Crystal record: Li2HfWO6 (R-3)

Li2HfWO6 was derived from Na2TiTeO6 (R-3) by replacing Ti by Hf, then replacing Te by W, then replacing Na by Li.

Method
r2SCAN: meta-GGA DFT (our DFT code), gave the structure
HSE06: hybrid DFT (our DFT code), relaxed for itself
PBEsol: plane-wave DFT (our DFT code), relaxed for itself

Computing times, on virtual CPUs of a shared AMD EPYC server
Method | k-points | One run
r2SCAN (our DFT code) | 5×5×5 | 35 s on 1 CPU
PBEsol (our DFT code) | 5×5×5 | 19 s on 1 CPU
HSE06 (our DFT code) | 3×3×3 | 37 s on 1 CPU
TPSSh (VASP) | 3×3×3 | not given
One run is the wall time to compute the 10-atom cell from scratch, at fixed geometry with those k-points, plus any analysis of its bands, orbitals and charges, which differs between methods. Semilocal runs correct the energies, forces and stresses of HSE06 (our DFT code) and TPSSh (VASP) for a coarse k-mesh, and a single run's time leaves them out.

Spin-orbit coupling is left out of the properties listed below, though the crystal holds W. A static permittivity above about 25 can be sensitive to the pseudopotential for Hf. Programs then differ by 10 to 40%, and two that agree can share an error. The HSE06 k-mesh is coarse, which can put its gap about 0.05 eV off.

Structure
The crystal is trigonal (R-3). Its primitive cell in POSCAR format:
Li2HfWO6
1.0
2.5646 1.4807 4.7099
-2.5646 1.4807 4.7099
0 -2.9614 4.7099
O Li Hf W
6 2 1 1
Direct
0.1363 0.3846 0.749
0.8637 0.6154 0.251
0.3846 0.749 0.1363
0.6154 0.251 0.8637
0.749 0.1363 0.3846
0.251 0.8637 0.6154
0.7874 0.7874 0.7874
0.2126 0.2126 0.2126
0 0 0
0.5 0.5 0.5

Li has 6 O at 1.98 to 2.39 Å; Hf has 6 O at 2.08 Å; W has 6 O at 1.92 Å.

Properties
Property | r2SCAN | HSE06 | PBEsol
Band gap (eV) | 3.28 | 4.34 | 2.85
Formation energy (eV/atom) | −2.788 | −2.625 | −2.630
Volume per atom (Å³) | 10.73 | 10.72 | 10.72
Mean static permittivity | 65.0 | n/a | 64.5
Bulk modulus (GPa) | n/a | 148 | 140
Harmonic-mean electron mass (m_e) | 0.712 | 0.678 | 0.662

In r2SCAN the gap is indirect; the valence edge is mainly O p; the conduction edge is mainly W d and Hf d.

Stability
At 0 K, r2SCAN finds no imaginary vibration at the zone centre.